Relaxed structures: InAlPSb

In InAlPSb, one P atom in 7 was replaced by As, Se or Sn. All runs used one cell of 28 atoms, in which the atoms and the lattice relaxed.

As substituting for P in InAlPSb (R3m), 1 in 7, relaxed in PBEsol (VASP):
{"group": "R3", "cell": {"a": 11.183, "c": 21.114}, "sites": [["Al", "3a", 0, 0, 0.4209], ["Al", "9b", 0.0493, 0.2455, 0.0883], ["Al", "9b", 0.1418, 0.7134, 0.4212], ["As", "3a", 0, 0, 0.0589], ["In", "3a", 0, 0, 0.9347], ["In", "9b", 0.0472, 0.2372, 0.605], ["In", "9b", 0.1435, 0.7153, 0.9372], ["P", "9b", 0.0458, 0.2359, 0.7256], ["P", "9b", 0.1436, 0.7131, 0.058], ["Sb", "3a", 0, 0, 0.547], ["Sb", "9b", 0.0486, 0.2395, 0.2141], ["Sb", "9b", 0.142, 0.7155, 0.5467]]}

Se substituting for P in InAlPSb (R3m), 1 in 7, relaxed in PBEsol (VASP):
{"group": "R3", "cell": {"a": 11.274, "c": 20.994}, "sites": [["Al", "3a", 0, 0, 0.4205], ["Al", "9b", 0.052, 0.2561, 0.0879], ["Al", "9b", 0.1412, 0.712, 0.4216], ["In", "3a", 0, 0, 0.9291], ["In", "9b", 0.0427, 0.2346, 0.605], ["In", "9b", 0.1439, 0.7151, 0.9371], ["P", "9b", 0.043, 0.2336, 0.7264], ["P", "9b", 0.1436, 0.7112, 0.0585], ["Sb", "3a", 0, 0, 0.5472], ["Sb", "9b", 0.048, 0.2377, 0.2138], ["Sb", "9b", 0.1399, 0.7181, 0.5481], ["Se", "3a", 0, 0, 0.0581]]}

Sn substituting for P in InAlPSb (R3m), 1 in 7, relaxed in PBEsol (VASP):
{"group": "R3", "cell": {"a": 11.146, "c": 21.413}, "sites": [["Al", "3a", 0, 0, 0.1519], ["Al", "9b", 0.0442, 0.8055, 0.8173], ["Al", "9b", 0.1291, 0.41, 0.15], ["In", "3a", 0, 0, 0.6373], ["In", "9b", 0.0502, 0.8125, 0.3011], ["In", "9b", 0.1462, 0.4296, 0.6298], ["P", "9b", 0.0434, 0.8119, 0.1817], ["P", "9b", 0.1437, 0.4358, 0.5111], ["Sb", "3a", 0, 0, 0.0253], ["Sb", "9b", 0.0494, 0.8079, 0.6932], ["Sb", "9b", 0.1388, 0.4206, 0.0244], ["Sn", "3a", 0, 0, 0.5098]]}
